Relaxed structures: VZrS2Se2

Biaxial strain was applied to VZrS2Se2 in the (0001) plane. Positive strain is tensile. Indices refer to the conventional cell of the ordered crystal (P-3m1). The atoms and the rest of the lattice relaxed, so that the only stress is the imposed one.

VZrS2Se2 (P-3m1), -1.5% biaxial strain in the (0001) plane, spin-polarized, relaxed in PBE+D3(BJ) (VASP):
{"group": "P-3m1", "cell": {"a": 3.438, "c": 11.459}, "sites": [["S", "2d", "1/3", "2/3", 0.1172], ["Se", "2d", "1/3", "2/3", 0.6522], ["V", "1a", 0, 0, 0], ["Zr", "1b", 0, 0, 0.5]]}

VZrS2Se2 (P-3m1), +1.5% biaxial strain in the (0001) plane, spin-polarized, relaxed in PBE+D3(BJ) (VASP):
{"group": "P-3m1", "cell": {"a": 3.543, "c": 11.291}, "sites": [["S", "2d", "1/3", "2/3", 0.1149], ["Se", "2d", "1/3", "2/3", 0.6499], ["V", "1a", 0, 0, 0], ["Zr", "1b", 0, 0, 0.5]]}

VZrS2Se2 (P-3m1), +3% biaxial strain in the (0001) plane, spin-polarized, relaxed in PBE+D3(BJ) (VASP):
{"group": "P-3m1", "cell": {"a": 3.595, "c": 11.187}, "sites": [["S", "2d", "1/3", "2/3", 0.1137], ["Se", "2d", "1/3", "2/3", 0.649], ["V", "1a", 0, 0, 0], ["Zr", "1b", 0, 0, 0.5]]}

VZrS2Se2 (P-3m1), +3% biaxial strain in the (0001) plane, other dimensions held, spin-polarized, relaxed in PBE+D3(BJ) (VASP):
{"group": "P-3m1", "cell": {"a": 3.595, "c": 11.373}, "sites": [["S", "2d", "1/3", "2/3", 0.1123], ["Se", "2d", "1/3", "2/3", 0.647], ["V", "1a", 0, 0, 0], ["Zr", "1b", 0, 0, 0.5]]}
